Orthorhombic Sc2In2AlGaN6 from first principles

Sc2In2AlGaN6 was built from ScInAlN3 (Imm2; itself made from ScN by substitution) by making a 1 + 1 superlattice of Al and Ga (001) planes (on the ordered crystal's own axes).

We optimised the atoms and lattice with plane-wave PBE in VASP, keeping the symmetry. We then ran LAK (VASP) on the result. For comparison we relaxed it with the machine-learned potential PET-MAD-S 1.6+D3(BJ).

Computing times, on virtual CPUs of a shared server
Method | k-points | One run
PBE (VASP) | 8×6×3 | 5.3 min on 1 CPU
LAK (VASP) | 8×6×3 | 9.2 min on 2 CPUs
PET-MAD-S 1.6+D3(BJ) | n/a | 1.4 s on 1 CPU
One run is the wall time to compute the 12-atom cell from scratch, at fixed geometry with those k-points, plus any analysis of its bands, orbitals and charges, which differs between methods.

The crystal is orthorhombic (Pmm2). Its primitive cell in extended XYZ format, in Å:
12
Lattice="3.1531 0 0 0 4.5651 0 0 0 9.4336" pbc="T T T"
N 1.577 0 1.436
N 0 2.283 6.213
N 1.577 0 4.656
N 0 2.283 9.366
N 0 2.283 3.271
N 1.577 0 8.064
Ga 1.577 2.283 4.711
Al 0 0 9.423
Sc 0 0 3.153
Sc 1.577 2.283 7.893
In 1.577 2.283 1.553
In 0 0 6.295

Sc has 6 N at 2.16 to 2.33 Å; Al has 6 N at 2.08 to 2.28 Å; In has 6 N at 2.26 to 2.37 Å.

At 0 K, PET-MAD-S 1.6+D3(BJ) finds it unstable, with imaginary vibration at the zone centre (down to 154i cm⁻¹).

Property | Method and value
Band gap (eV) | PBE gives 1.43, LAK gives 2.25
Formation energy (eV/atom) | PBE gives −0.629, PET-MAD-S 1.6+D3(BJ) gives −0.985
Volume per atom (Å³) | PBE gives 11.32, PET-MAD-S 1.6+D3(BJ) gives 10.80
Harmonic-mean electron mass (m_e) | PBE gives 0.175
Harmonic-mean hole mass (m_e) | PBE gives 0.54

In PBE the gap is direct in this ordered cell; the valence edge is mainly N p.